Tetragonal Ru3Rh2NiAl2 from first principles

This crystal was built from Ru3Ir2NiAl2 (P4/mmm; itself made from RuAl by substitution) by replacing Ir by Rh.

Method
We optimised the atoms and lattice with plane-wave PBEsol in VASP, keeping the symmetry. For comparison we relaxed it with the machine-learned potential PET-OMat-S.

Computing times, on virtual CPUs of a shared Intel Xeon server
Method | k-points | One run
PBEsol (VASP) | 14×14×3 | not given
r2SCAN (Quantum ESPRESSO) | 14×14×3 | 7 min on 12 CPUs
PET-OMat-S | n/a | under 1 s on 1 CPU
PBEsol+DMFT (w2dynamics) | 14×14×2 | not given
One run is the wall time to compute the 8-atom cell from scratch, at fixed geometry with those k-points, plus any analysis of its bands, orbitals and charges, which differs between methods. DMFT's k-points and times are for primitive cells, which can have fewer atoms, and one run covers its bands and all the iterations of its loop.

The properties listed below are for a state with no moment on Ni. The density of states is a broadened average over interpolated bands, and can be 20% or more from the value at the Fermi level itself.

Structure
{"space_group": "P4/mmm (No. 123)", "abc_angstrom": [2.719, 2.719, 14.032], "angles": [90, 90, 90], "sites": [["Al", "2g", 0, 0, 0.3878], ["Ni", "1d", 0.5, 0.5, 0.5], ["Ru", "1c", 0.5, 0.5, 0], ["Ru", "2h", 0.5, 0.5, 0.2639], ["Rh", "2g", 0, 0, 0.1334]]}

Properties
Method | Formation energy (eV/atom) | Volume per atom (Å³) | Bulk modulus (GPa) | Density of states at E_F (states/eV per atom)
PBEsol | −0.238 | 12.97 | n/a | 0.86
PET-OMat-S | −0.225 | 13.41 | 217 | n/a

It has no band gap in PBEsol, and the states at the Fermi level are mainly Ru d and Rh d. Dynamical mean-field theory (PBEsol+DMFT in w2dynamics; U = 8.5 eV and J = 0.93 eV on Ni d; U = 4.5 eV and J = 0.67 eV on Rh d; U = 4.7 eV and J = 0.62 eV on Ru d) describes the paramagnet at 600 K. Such results depend on U and J. The paramagnet is a Fermi liquid. It has a mass enhancement of 1.2 and no large unscreened d moment.

Stability
At 0 K, PET-OMat-S finds no imaginary vibration at the zone centre.